Computed properties of Cs2CdPbO4 (P1)

Cs2CdPbO4 was modelled from K2CdPbO4 (P2/m) by replacing K by Cs, then rearranging the Cd and Pb atoms into a pattern of space group P1.

Method
VASP relaxed the cell in r2SCAN, with PBE PAW potentials (O, Cd, Cs_sv, Pb_d), a 520 eV cutoff, Gaussian smearing of 0.02 eV. That geometry also served for the hybrid HSE06 (VASP).

Computing times, on virtual CPUs of a shared Intel Xeon server
Method | k-points | One run
r2SCAN (VASP) | 3×3×3 | not given
r2SCAN (GPAW) | 3×3×3 | 31 min on 8 CPUs
TASK (VASP) | 3×3×3 | not given
B3PW91 (VASP) | 2×2×1 | not given
HSE06 (VASP) | 2×2×1 | not given
One run is the wall time to compute the 24-atom cell from scratch, at fixed geometry with those k-points, plus any analysis of its bands, orbitals and charges, which differs between methods.

Spin-orbit coupling is left out of the properties listed below, though the crystal holds Pb.

Structure
The crystal is triclinic (P1). Its primitive cell in fractional coordinates:
a, b, c = 7.073, 7.888, 9.333 Å; α, β, γ = 109.92°, 79.1°, 116.6°
O 0.6965 0.325 0.8266
O 0.0177 0.336 0.5037
O 0.3511 0.314 0.1944
O 0.2771 0.6581 0.1639
O 0.645 0.6778 0.8019
O 0.9541 0.6654 0.4765
O 0.7773 0.6506 0.1574
O 0.1125 0.6774 0.8012
O 0.4529 0.6562 0.4666
O 0.851 0.3207 0.1947
O 0.1923 0.3254 0.8454
O 0.5486 0.3358 0.5044
Cs 0.994 0.0069 0.9983
Cs 0.3311 0.0147 0.6636
Cs 0.6513 0.982 0.3246
Cs 0.1516 0.9882 0.329
Cs 0.4731 0.9594 0.9855
Cs 0.8328 0.0147 0.664
Cd 0.9874 0.4874 0.99
Cd 0.3238 0.5003 0.669
Cd 0.4866 0.4872 0.9893
Pb 0.6526 0.4891 0.3255
Pb 0.8273 0.5084 0.6684
Pb 0.1564 0.4925 0.328

Stability
At 0 K, the machine-learned potential MACE-MPA-0 finds no imaginary vibration at the zone centre. In r2SCAN another ordering, of space group P-1, lies 14 meV/atom lower.

Properties
Property | Method and value
Band gap (eV) | r2SCAN gives 1.09, HSE06 gives 1.94
Formation energy (eV/atom) | r2SCAN gives −1.261
Volume per atom (Å³) | r2SCAN gives 18.22
Harmonic-mean electron mass (m_e) | r2SCAN gives 0.382

In r2SCAN the gap is nearly direct in this ordered cell; the valence edge is mainly O p; the conduction edge is mainly O p and Pb s.